Relaxed structures: InAl3As4

Films of InAl3As4 with (11-20) faces were cut to different thicknesses. Each has the bulk's composition, and bare surfaces. The in-plane lattice was held at the bulk's, and all atoms relaxed.

InAl3As4 (P3m1), relaxed in HSE06 (VASP):
{"group": "P3m1", "cell": {"a": 4.078, "c": 13.423}, "sites": [["Al", "1a", 0, 0, 0.7504], ["Al", "1c", "2/3", "1/3", 0.5071], ["Al", "1c", "2/3", "1/3", 0.9931], ["As", "1a", 0, 0, 0.4485], ["As", "1a", 0, 0, 0.9343], ["As", "1c", "2/3", "1/3", 0.1757], ["As", "1c", "2/3", "1/3", 0.691], ["In", "1a", 0, 0, 0.252]]}

The (11-20) surface of InAl3As4 (P3m1), 4.1 Å film, relaxed in HSE06 (VASP):
16
Lattice="13.4233 0 0 0 7.0636 0 0 0 15.0385" pbc="T T F"
As 11.176 5.883 6.108
As 7.562 3.607 6.327
As 0.966 3.564 6.363
As 4.274 5.789 6.363
Al 13.341 5.586 7.14
Al 3.198 3.821 7.224
In 9.997 3.853 7.199
Al 6.508 5.569 7.238
Al 3.198 0.289 7.814
In 9.997 0.321 7.84
Al 6.508 2.037 7.801
Al 13.341 2.054 7.898
As 0.966 0.032 8.676
As 7.562 0.075 8.711
As 4.274 2.257 8.675
As 11.176 2.351 8.931

The (11-20) surface of InAl3As4 (P3m1), 4.1 Å film, relaxed in PBEsol (GPAW):
16
Lattice="13.4233 0 0 0 7.0615 0 0 0 15.0385" pbc="T T F"
As 11.172 5.861 6.103
As 0.969 3.564 6.329
As 7.569 3.624 6.302
As 4.276 5.789 6.331
Al 3.197 3.823 7.234
In 9.991 3.841 7.217
Al 6.507 5.581 7.25
Al 13.34 5.578 7.161
Al 3.197 0.292 7.804
In 9.991 0.311 7.822
Al 6.507 2.05 7.789
Al 13.34 2.048 7.877
As 0.969 0.033 8.71
As 7.569 0.093 8.736
As 4.276 2.259 8.707
As 11.172 2.33 8.936

The (11-20) surface of InAl3As4 (P3m1), 4.1 Å film, relaxed in r2SCAN (VASP):
16
Lattice="13.4451 0 0 0 7.0604 0 0 0 15.0385" pbc="T T F"
As 11.195 5.882 6.103
As 7.575 3.604 6.332
As 0.966 3.564 6.373
As 4.283 5.784 6.374
Al 13.36 5.587 7.134
Al 3.201 3.817 7.221
In 10.014 3.851 7.198
Al 6.52 5.566 7.236
Al 3.201 0.287 7.817
In 10.014 0.321 7.84
Al 6.52 2.036 7.803
Al 13.36 2.057 7.905
As 0.966 0.034 8.666
As 7.575 0.074 8.707
As 4.283 2.254 8.665
As 11.195 2.352 8.935

The (11-20) surface of InAl3As4 (P3m1), 6.1 Å film, relaxed in HSE06 (VASP):
24
Lattice="13.4233 0 0 0 7.0636 0 0 0 17.077" pbc="T T F"
As 11.108 6.107 6.14
As 7.412 3.382 6.323
As 0.911 3.399 6.352
As 4.182 5.999 6.357
In 9.923 3.895 6.742
Al 3.188 3.888 6.945
Al 13.327 5.521 6.898
Al 6.459 5.503 6.953
As 0.942 -0.001 8.539
As 4.245 2.315 8.539
Al 0.225 2.436 8.539
Al 6.773 2.429 8.539
As 11.14 2.398 8.539
Al 3.467 6.958 8.539
In 10.282 6.969 8.539
As 7.549 7.062 8.539
Al 3.188 3.888 10.132
Al 6.459 5.503 10.124
Al 13.327 5.521 10.179
In 9.923 3.895 10.335
As 0.911 3.399 10.725
As 4.182 5.999 10.72
As 7.412 3.382 10.754
As 11.108 6.107 10.937

The (11-20) surface of InAl3As4 (P3m1), 6.1 Å film, relaxed in PBEsol (GPAW):
24
Lattice="13.4233 0 0 0 7.0615 0 0 0 17.077" pbc="T T F"
As 11.091 6.113 6.136
As 0.903 3.391 6.33
As 7.42 3.374 6.306
As 4.183 6.005 6.335
In 9.92 3.9 6.769
Al 13.314 5.512 6.916
Al 3.181 3.895 6.96
Al 6.46 5.493 6.97
As 0.952 0.01 8.539
As 7.56 0.014 8.539
As 4.254 2.302 8.539
As 11.147 2.382 8.539
Al 0.241 2.455 8.539
Al 6.786 2.453 8.539
Al 3.481 6.932 8.539
In 10.277 6.947 8.539
Al 3.181 3.895 10.117
Al 6.46 5.493 10.107
Al 13.314 5.512 10.161
In 9.92 3.9 10.308
As 0.903 3.391 10.747
As 4.183 6.005 10.742
As 7.42 3.374 10.771
As 11.091 6.113 10.941

The (11-20) surface of InAl3As4 (P3m1), 6.1 Å film, relaxed in r2SCAN (VASP):
24
Lattice="13.4451 0 0 0 7.0604 0 0 0 17.077" pbc="T T F"
As 11.129 6.105 6.136
As 7.424 3.384 6.323
As 0.913 3.403 6.355
As 4.192 5.989 6.36
In 9.939 3.89 6.738
Al 3.194 3.879 6.941
Al 6.471 5.505 6.95
Al 13.35 5.525 6.893
As 0.944 0.003 8.539
As 7.559 0.002 8.539
As 4.253 2.309 8.539
Al 0.218 2.433 8.539
Al 6.781 2.429 8.539
As 11.159 2.392 8.539
Al 3.469 6.955 8.539
In 10.292 6.963 8.539
Al 3.194 3.879 10.136
Al 6.471 5.505 10.127
Al 13.35 5.525 10.184
In 9.939 3.89 10.339
As 0.913 3.403 10.722
As 4.192 5.989 10.717
As 7.424 3.384 10.754
As 11.129 6.105 10.941

The (11-20) surface of InAl3As4 (P3m1), 8.2 Å film, relaxed in HSE06 (VASP):
32
Lattice="13.4233 0 0 0 7.0636 0 0 0 19.1156" pbc="T T F"
As 11.11 6.049 6.054
As 7.399 3.428 6.332
As 0.905 3.434 6.379
As 4.166 5.963 6.37
In 9.894 3.915 6.838
Al 13.277 5.512 6.991
Al 3.147 3.91 7.086
Al 6.407 5.488 7.081
In 10.19 7.021 8.331
Al 0.17 2.387 8.466
Al 6.739 2.387 8.459
Al 3.427 7.01 8.457
As 0.927 0.002 8.554
As 7.518 0.006 8.566
As 4.234 2.318 8.581
As 11.113 2.386 8.551
As 7.518 3.538 10.55
As 4.234 5.85 10.534
As 0.927 3.534 10.561
Al 0.17 5.919 10.65
As 11.113 5.918 10.565
Al 3.427 3.478 10.658
Al 6.739 5.919 10.656
In 10.19 3.489 10.785
Al 3.147 0.378 12.029
Al 6.407 1.956 12.034
Al 13.277 1.98 12.125
In 9.894 0.383 12.278
As 4.166 2.432 12.746
As 0.905 6.966 12.736
As 7.399 6.96 12.783
As 11.11 2.517 13.061

The (11-20) surface of InAl3As4 (P3m1), 8.2 Å film, relaxed in PBEsol (GPAW):
32
Lattice="13.4233 0 0 0 7.0615 0 0 0 19.1156" pbc="T T F"
As 11.1 6.049 6.055
As 7.406 3.427 6.317
As 4.162 5.968 6.348
As 0.899 3.424 6.359
In 9.886 3.929 6.878
Al 13.262 5.494 7.021
Al 3.134 3.924 7.115
Al 6.397 5.476 7.109
In 10.187 7.005 8.337
Al 0.177 2.396 8.466
Al 6.752 2.403 8.459
Al 3.437 6.996 8.457
As 0.935 0.008 8.556
As 7.527 0.019 8.567
As 4.245 2.31 8.583
As 11.114 2.373 8.557
As 7.527 3.55 10.549
As 4.245 5.84 10.532
As 0.935 3.539 10.559
Al 0.177 5.927 10.649
As 11.114 5.903 10.559
Al 3.437 3.465 10.659
Al 6.752 5.934 10.657
In 10.187 3.474 10.779
Al 3.134 0.393 12.001
Al 6.397 1.945 12.007
Al 13.262 1.963 12.095
In 9.886 0.398 12.238
As 4.162 2.437 12.768
As 0.899 6.955 12.757
As 7.406 6.958 12.798
As 11.1 2.519 13.061

The (11-20) surface of InAl3As4 (P3m1), 8.2 Å film, relaxed in r2SCAN (VASP):
32
Lattice="13.4451 0 0 0 7.0604 0 0 0 19.1156" pbc="T T F"
As 11.132 6.05 6.051
As 7.413 3.428 6.335
As 0.907 3.436 6.386
As 4.176 5.958 6.376
In 9.913 3.912 6.833
Al 13.303 5.517 6.98
Al 3.155 3.901 7.075
Al 6.422 5.491 7.069
In 10.2 7.013 8.331
Al 0.165 2.384 8.469
Al 6.744 2.386 8.461
As 11.133 2.381 8.549
Al 3.427 7.008 8.46
As 0.929 0.002 8.551
As 7.525 0.007 8.562
As 4.239 2.317 8.577
As 4.239 5.847 10.539
As 0.929 3.532 10.565
As 7.525 3.537 10.554
Al 0.165 5.914 10.647
As 11.133 5.911 10.566
Al 3.427 3.477 10.656
Al 6.744 5.916 10.655
In 10.2 3.483 10.784
Al 3.155 0.371 12.04
Al 6.422 1.961 12.046
Al 13.303 1.987 12.135
In 9.913 0.381 12.282
As 4.176 2.427 12.74
As 0.907 6.966 12.729
As 7.413 6.958 12.78
As 11.132 2.519 13.065

The (11-20) surface of InAl3As4 (P3m1), 10.2 Å film, relaxed in HSE06 (VASP):
40
Lattice="13.4233 0 0 0 7.0636 0 0 0 21.1541" pbc="T T F"
As 11.096 6.075 6.062
As 0.891 3.43 6.396
As 7.369 3.421 6.354
As 4.145 5.98 6.406
In 9.874 3.926 6.766
Al 13.26 5.51 6.987
Al 3.131 3.916 7.084
Al 6.387 5.49 7.08
As 11.111 2.368 8.433
In 10.175 7.009 8.362
As 0.915 0.009 8.547
As 7.508 0.019 8.545
Al 0.163 2.39 8.493
Al 6.713 2.391 8.495
Al 3.407 7.008 8.508
As 4.221 2.308 8.561
As 0.927 3.515 10.577
Al 3.419 3.511 10.577
As 7.474 3.517 10.577
In 10.128 3.492 10.577
Al 0.135 5.882 10.577
As 4.217 5.882 10.577
Al 6.717 5.894 10.577
As 11.091 5.917 10.577
As 0.915 0.009 12.607
As 7.508 0.019 12.609
As 4.221 2.308 12.594
Al 3.407 7.008 12.646
Al 0.163 2.39 12.662
Al 6.713 2.391 12.659
As 11.111 2.368 12.721
In 10.175 7.009 12.792
Al 3.131 3.916 14.07
Al 6.387 5.49 14.074
Al 13.26 5.51 14.167
In 9.874 3.926 14.388
As 4.145 5.98 14.748
As 0.891 3.43 14.758
As 7.369 3.421 14.8
As 11.096 6.075 15.092

The (11-20) surface of InAl3As4 (P3m1), 10.2 Å film, relaxed in PBEsol (GPAW):
40
Lattice="13.4233 0 0 0 7.0615 0 0 0 21.1541" pbc="T T F"
As 11.082 6.081 6.064
As 7.374 3.416 6.338
As 0.881 3.418 6.376
As 4.14 5.986 6.384
In 9.863 3.943 6.805
Al 13.24 5.49 7.015
Al 3.115 3.931 7.108
Al 6.377 5.473 7.106
As 11.112 2.36 8.436
In 10.174 6.997 8.37
As 0.92 0.013 8.543
As 7.518 0.029 8.541
Al 0.169 2.397 8.493
Al 6.724 2.402 8.493
Al 3.415 6.995 8.506
As 4.229 2.3 8.554
As 0.937 3.518 10.577
Al 3.433 3.502 10.577
As 7.485 3.523 10.577
In 10.13 3.486 10.577
Al 0.144 5.885 10.577
As 4.227 5.875 10.577
Al 6.731 5.901 10.577
As 11.093 5.908 10.577
As 0.92 0.013 12.611
As 7.518 0.029 12.613
As 4.229 2.3 12.6
Al 3.415 6.995 12.649
Al 0.169 2.397 12.661
Al 6.724 2.402 12.661
As 11.112 2.36 12.718
In 10.174 6.997 12.784
Al 3.115 3.931 14.046
Al 6.377 5.473 14.048
Al 13.24 5.49 14.139
In 9.863 3.943 14.349
As 0.881 3.418 14.778
As 7.374 3.416 14.816
As 4.14 5.986 14.77
As 11.082 6.081 15.09

The (11-20) surface of InAl3As4 (P3m1), 10.2 Å film, relaxed in r2SCAN (VASP):
40
Lattice="13.4451 0 0 0 7.0604 0 0 0 21.1541" pbc="T T F"
As 11.121 6.075 6.054
As 0.896 3.431 6.4
As 7.383 3.422 6.353
As 4.154 5.974 6.409
In 9.893 3.924 6.758
Al 13.286 5.513 6.976
Al 3.139 3.909 7.074
Al 6.401 5.492 7.068
As 11.132 2.367 8.431
In 10.188 7.004 8.358
As 0.916 0.008 8.545
As 7.517 0.018 8.542
Al 0.159 2.387 8.493
Al 6.722 2.388 8.493
Al 3.409 7.007 8.508
As 4.228 2.307 8.558
As 0.928 3.511 10.577
Al 3.42 3.509 10.577
As 7.481 3.515 10.577
In 10.137 3.489 10.577
Al 0.131 5.878 10.577
As 4.221 5.88 10.577
Al 6.723 5.891 10.577
As 11.11 5.914 10.577
As 0.916 0.008 12.609
As 7.517 0.018 12.612
As 4.228 2.307 12.596
Al 3.409 7.007 12.646
Al 0.159 2.387 12.661
Al 6.722 2.388 12.661
As 11.132 2.367 12.723
In 10.188 7.004 12.796
Al 3.139 3.909 14.08
Al 6.401 5.492 14.086
Al 13.286 5.513 14.178
In 9.893 3.924 14.396
As 4.154 5.974 14.745
As 0.896 3.431 14.754
As 7.383 3.422 14.801
As 11.121 6.075 15.1
